Relaxed structures: Al5P4As

In Al5P4As, every P atom was replaced by N or Sb. Each began in the structure of Al5P4As, and the atoms and the lattice relaxed within its symmetry.

Al5P4As (R-3m), relaxed in TM (VASP):
{"group": "R-3m", "cell": {"a": 3.556, "c": 44.096}, "sites": [["Al", "3b", 0, 0, 0.5], ["Al", "6c", 0, 0, 0.1018], ["Al", "6c", 0, 0, 0.2964], ["As", "3a", 0, 0, 0], ["P", "6c", 0, 0, 0.1994], ["P", "6c", 0, 0, 0.4016]]}

Al5P4As (R-3m), relaxed in HSE12s (our DFT code):
{"group": "R-3m", "cell": {"a": 3.572, "c": 44.279}, "sites": [["Al", "3b", 0, 0, 0.5], ["Al", "6c", 0, 0, 0.1019], ["Al", "6c", 0, 0, 0.2964], ["As", "3a", 0, 0, 0], ["P", "6c", 0, 0, 0.1995], ["P", "6c", 0, 0, 0.4014]]}

Al5P4As (R-3m), relaxed in HSE06 (our DFT code):
{"group": "R-3m", "cell": {"a": 3.576, "c": 44.347}, "sites": [["Al", "3b", 0, 0, 0.5], ["Al", "6c", 0, 0, 0.1019], ["Al", "6c", 0, 0, 0.2964], ["As", "3a", 0, 0, 0], ["P", "6c", 0, 0, 0.1995], ["P", "6c", 0, 0, 0.4014]]}

Al5P4As (R-3m), relaxed in LDA (SIESTA):
{"group": "R-3m", "cell": {"a": 3.565, "c": 44.183}, "sites": [["Al", "3b", 0, 0, 0.5], ["Al", "6c", 0, 0, 0.1017], ["Al", "6c", 0, 0, 0.2965], ["As", "3a", 0, 0, 0], ["P", "6c", 0, 0, 0.1994], ["P", "6c", 0, 0, 0.4015]]}

Al5N4As (R-3m), unstable to distortion according to a learned potential, relaxed in PBEsol (our DFT code):
{"group": "R-3m", "cell": {"a": 2.87, "c": 43.121}, "sites": [["Al", "3b", 0, 0, 0.5], ["Al", "6c", 0, 0, 0.1125], ["Al", "6c", 0, 0, 0.2757], ["As", "3a", 0, 0, 0], ["N", "6c", 0, 0, 0.1937], ["N", "6c", 0, 0, 0.4189]]}

Al5N4As (R-3m), unstable to distortion according to a learned potential, relaxed in HSE06 (our DFT code):
{"group": "R-3m", "cell": {"a": 2.864, "c": 43.146}, "sites": [["Al", "3b", 0, 0, 0.5], ["Al", "6c", 0, 0, 0.1128], ["Al", "6c", 0, 0, 0.2752], ["As", "3a", 0, 0, 0], ["N", "6c", 0, 0, 0.1936], ["N", "6c", 0, 0, 0.4192]]}

Al5N4As (R-3m), unstable to distortion according to a learned potential, relaxed in LDA (SIESTA):
{"group": "R-3m", "cell": {"a": 2.853, "c": 42.868}, "sites": [["Al", "3b", 0, 0, 0.5], ["Al", "6c", 0, 0, 0.1126], ["Al", "6c", 0, 0, 0.2757], ["As", "3a", 0, 0, 0], ["N", "6c", 0, 0, 0.1937], ["N", "6c", 0, 0, 0.4191]]}

Al5Sb4As (R-3m), relaxed in PBEsol (our DFT code):
{"group": "R-3m", "cell": {"a": 3.886, "c": 50.457}, "sites": [["Al", "3b", 0, 0, 0.5], ["Al", "6c", 0, 0, 0.0978], ["Al", "6c", 0, 0, 0.3051], ["As", "3a", 0, 0, 0], ["Sb", "6c", 0, 0, 0.201], ["Sb", "6c", 0, 0, 0.3975]]}

Al5Sb4As (R-3m), relaxed in TM (VASP):
{"group": "R-3m", "cell": {"a": 3.851, "c": 50.424}, "sites": [["Al", "3b", 0, 0, 0.5], ["Al", "6c", 0, 0, 0.0977], ["Al", "6c", 0, 0, 0.3052], ["As", "3a", 0, 0, 0], ["Sb", "6c", 0, 0, 0.201], ["Sb", "6c", 0, 0, 0.3973]]}

Al5Sb4As (R-3m), relaxed in HSE12s (our DFT code):
{"group": "R-3m", "cell": {"a": 3.898, "c": 50.408}, "sites": [["Al", "3b", 0, 0, 0.5], ["Al", "6c", 0, 0, 0.0977], ["Al", "6c", 0, 0, 0.3051], ["As", "3a", 0, 0, 0], ["Sb", "6c", 0, 0, 0.2009], ["Sb", "6c", 0, 0, 0.3976]]}

Al5Sb4As (R-3m), relaxed in HSE06 (our DFT code):
{"group": "R-3m", "cell": {"a": 3.9, "c": 50.429}, "sites": [["Al", "3b", 0, 0, 0.5], ["Al", "6c", 0, 0, 0.0978], ["Al", "6c", 0, 0, 0.305], ["As", "3a", 0, 0, 0], ["Sb", "6c", 0, 0, 0.2009], ["Sb", "6c", 0, 0, 0.3976]]}

Al5Sb4As (R-3m), relaxed in LDA (SIESTA):
{"group": "R-3m", "cell": {"a": 3.885, "c": 50.107}, "sites": [["Al", "3b", 0, 0, 0.5], ["Al", "6c", 0, 0, 0.0978], ["Al", "6c", 0, 0, 0.305], ["As", "3a", 0, 0, 0], ["Sb", "6c", 0, 0, 0.2009], ["Sb", "6c", 0, 0, 0.3975]]}
